Relaxed structures: MgSiO3

Films of MgSiO3 with (001) faces were cut to different thicknesses. Each has the bulk's composition, and bare surfaces. The in-plane lattice was held at the bulk's, and all atoms relaxed.

The (001) surface of MgSiO3 (C2/c), 5.0 Å film, relaxed in PBE (VASP):
20
Lattice="6.7412 0.0001 0 -0.95 6.6739 0 0 0 16.764" pbc="T T F"
O 0.46 4.771 6.537
O 0.417 0.783 6.676
Mg 4.953 0.57 6.987
Si 0.557 6.267 7.123
Mg 0.541 2.87 7.224
O 5.123 2.534 7.299
O 3.029 0.162 7.418
O 4.512 5.3 7.382
Si 4.169 3.726 7.822
O 2.602 3.332 7.921
O 0.056 6.061 8.843
Si 5.231 5.667 8.942
O 0.58 2.556 9.346
O 4.888 4.093 9.382
O 5.226 0.185 9.465
Mg 2.117 6.523 9.54
Si 2.102 3.125 9.641
Mg 5.396 2.149 9.777
O 3.191 1.935 10.088
O 2.198 4.622 10.227

The (001) surface of MgSiO3 (C2/c), 7.4 Å film, relaxed in PBE (VASP):
30
Lattice="6.7412 0.0001 0 -0.95 6.6739 0 0 0 19.2392" pbc="T T F"
O 4.174 5.068 6.533
O 0.403 0.764 6.783
O 0.37 4.765 6.808
Mg 5.047 0.295 7.121
Mg 0.417 2.828 7.202
Si 4.015 3.726 7.279
Si 0.544 6.287 7.316
O 5.083 2.539 7.442
O 3.037 0.17 7.501
O 2.561 3.281 7.859
O 0.21 6.229 9.051
O 5.275 0.198 9.167
O 0.602 2.451 9.343
Si 2.111 3.016 9.48
Mg 5.323 2.321 9.62
Mg 2.264 6.565 9.62
Si 5.514 5.913 9.76
O 5.167 4.34 9.897
O 3.228 1.974 10.072
O 2.221 4.484 10.189
O 5.713 6.396 11.38
O 2.565 6.429 11.738
O 5.572 2.114 11.797
Si 2.232 4.823 11.923
Si 0.157 1.224 11.96
Mg 5.566 4.209 12.037
Mg 3.356 1.762 12.118
O 0.75 4.436 12.431
O 3.525 3.905 12.456
O 1.463 1.571 12.706

The (001) surface of MgSiO3 (C2/c), 9.9 Å film, relaxed in PBE (VASP):
40
Lattice="6.7412 0.0001 0 -0.95 6.6739 0 0 0 21.7144" pbc="T T F"
O 0.456 4.927 6.628
O 0.41 0.956 6.657
O 4.331 5.322 6.703
Mg 5.051 0.565 6.965
Mg 0.458 3.015 7.099
Si 0.524 6.45 7.116
O 2.993 0.395 7.337
O 5.142 2.677 7.416
Si 4.297 4.071 7.639
O 2.739 3.635 8.045
O 0.168 6.331 8.92
O 5.211 0.347 9.146
O 0.632 2.783 9.2
Mg 3.128 0.136 9.283
O 4.957 4.442 9.255
Mg 5.477 2.345 9.545
Si 2.143 3.21 9.516
Si 5.455 5.991 9.595
O 3.12 2.029 10.151
O 2.208 4.649 10.455
O 5.626 6.102 11.259
O 5.663 2.049 11.564
Si 2.378 4.761 12.119
Si -0.101 0.868 12.199
Mg 3.306 1.733 12.169
Mg 5.655 3.942 12.432
O 1.41 1.294 12.514
O 2.876 6.31 12.459
O 3.572 3.731 12.568
O 0.924 4.42 12.794
O 6.044 0.443 13.67
Si 4.486 0.007 14.075
O 3.642 1.401 14.298
O 5.79 3.683 14.378
Mg 1.584 1.062 14.615
Si 0.568 4.302 14.599
Mg 3.732 3.513 14.749
O 3.502 5.43 15.011
O 1.632 3.121 15.057
O 0.636 5.824 15.087
